Relaxed structures: ThIrGa

One point defect at a time was put into ThIrGa: Th vacancy; Th interstitial. The perfect cell has 27 atoms. Its lattice was held, and the atoms relaxed.

ThIrGa (P31m), relaxed in r2SCAN:
{"group": "P31m", "cell": {"a": 7.227, "c": 4.089}, "sites": [["Ga", "3c", 0, 0.7677, 0.0001], ["Ir", "1a", 0, 0, 0.4999], ["Ir", "2b", "1/3", "2/3", 0.9997], ["Th", "3c", 0, 0.416, 0.5002]]}

ThIrGa (P31m), relaxed in PBEsol:
{"group": "P31m", "cell": {"a": 7.142, "c": 4.075}, "sites": [["Ga", "3c", 0, 0.7651, 0.0001], ["Ir", "1a", 0, 0, 0.4998], ["Ir", "2b", "1/3", "2/3", 0.9997], ["Th", "3c", 0, 0.4157, 0.5002]]}

ThIrGa (P31m), relaxed in r2SCAN+D3(BJ):
{"group": "P31m", "cell": {"a": 7.18, "c": 4.084}, "sites": [["Ga", "3c", 0, 0.7678, 0.0002], ["Ir", "1a", 0, 0, 0.5], ["Ir", "2b", "1/3", "2/3", 0.9995], ["Th", "3c", 0, 0.4165, 0.5001]]}

A neutral Th vacancy in ThIrGa (P31m), 27-atom cell, relaxed in r2SCAN:
26
Lattice="3.6134 -6.2587 -4.0888 -7.2269 0 -4.0888 3.6134 6.2587 -4.0888" pbc="T T T"
Ir -0.001 -0.002 -10.241
Ga 1.643 0.086 -8.215
Ga -0.747 1.466 -8.215
Ga -0.908 -1.572 -8.125
Ir 3.663 2.114 -8.084
Ir -0.001 4.229 -8.084
Th 1.407 -2.599 -6.138
Th -2.954 -0.081 -6.138
Ir 0.001 0.001 -6.134
Th 4.235 -0.019 -6.132
Th 1.517 2.627 -6.107
Th -2.134 3.658 -6.132
Ir 3.623 -2.095 -4.162
Ir -3.626 2.09 -4.162
Ga 2.834 -4.778 -4.058
Ga -0.869 -1.504 -4.095
Ga 1.703 -0.038 -4.092
Ga -5.555 0.065 -4.058
Ga -0.884 1.456 -4.092
Ir 3.606 2.085 -4.09
Ir 0.002 4.165 -4.09
Ga 2.779 4.813 -4.128
Th 1.482 2.567 -2.091
Th 1.616 -2.642 -2.033
Ir 0.003 0.006 -2.047
Th -3.096 0.078 -2.033

A neutral Th vacancy in ThIrGa (P31m), 27-atom cell, relaxed in PBEsol:
26
Lattice="3.5711 -6.1853 -4.0745 -7.1421 0 -4.0745 3.5711 6.1853 -4.0745" pbc="T T T"
Ir -0.013 -0.023 -10.198
Ga 1.649 0.085 -8.189
Ga -0.751 1.471 -8.189
Ga -0.902 -1.562 -8.094
Ir 3.621 2.086 -8.064
Ir -0.004 4.179 -8.064
Th 1.397 -2.571 -6.118
Th -2.925 -0.075 -6.118
Ir 0.001 0.002 -6.115
Th 4.185 -0.016 -6.111
Th 1.497 2.592 -6.089
Th -2.106 3.617 -6.111
Ir 3.568 -2.068 -4.142
Ga -0.87 -1.507 -4.092
Ga 1.694 -0.032 -4.079
Ga -0.875 1.451 -4.079
Ir -3.575 2.056 -4.142
Ir 3.57 2.058 -4.075
Ir -0.003 4.121 -4.075
Ga 2.735 4.738 -4.109
Ga 2.794 -4.707 -4.038
Ga -5.473 0.066 -4.038
Th 1.468 2.543 -2.079
Th 1.585 -2.596 -2.025
Ir 0.003 0.005 -2.039
Th -3.04 0.074 -2.025

A neutral Th vacancy in ThIrGa (P31m), 27-atom cell, relaxed in r2SCAN+D3(BJ):
26
Lattice="3.5898 -6.2177 -4.0844 -7.1796 0 -4.0844 3.5898 6.2177 -4.0844" pbc="T T T"
Ir 0.01 0.018 -10.229
Ga 1.639 0.085 -8.201
Ga -0.746 1.462 -8.201
Ga -0.89 -1.542 -8.12
Ir 3.597 2.107 -8.092
Ir 0.026 4.168 -8.092
Th 1.394 -2.587 -6.128
Th -2.937 -0.086 -6.128
Ir 0.006 0.01 -6.123
Th 4.206 -0.018 -6.122
Th 1.51 2.615 -6.091
Th -2.119 3.633 -6.122
Ga 2.81 -4.748 -4.06
Ir 3.626 -2.108 -4.144
Ga -0.86 -1.489 -4.092
Ga 1.697 -0.042 -4.086
Ga -5.517 0.06 -4.06
Ga -0.885 1.449 -4.086
Ir -3.638 2.087 -4.144
Ir 3.587 2.07 -4.082
Ir -0.001 4.142 -4.082
Ga 2.765 4.789 -4.12
Th 1.473 2.552 -2.091
Th 1.608 -2.635 -2.04
Ir 0.002 0.003 -2.049
Th -3.086 0.074 -2.04
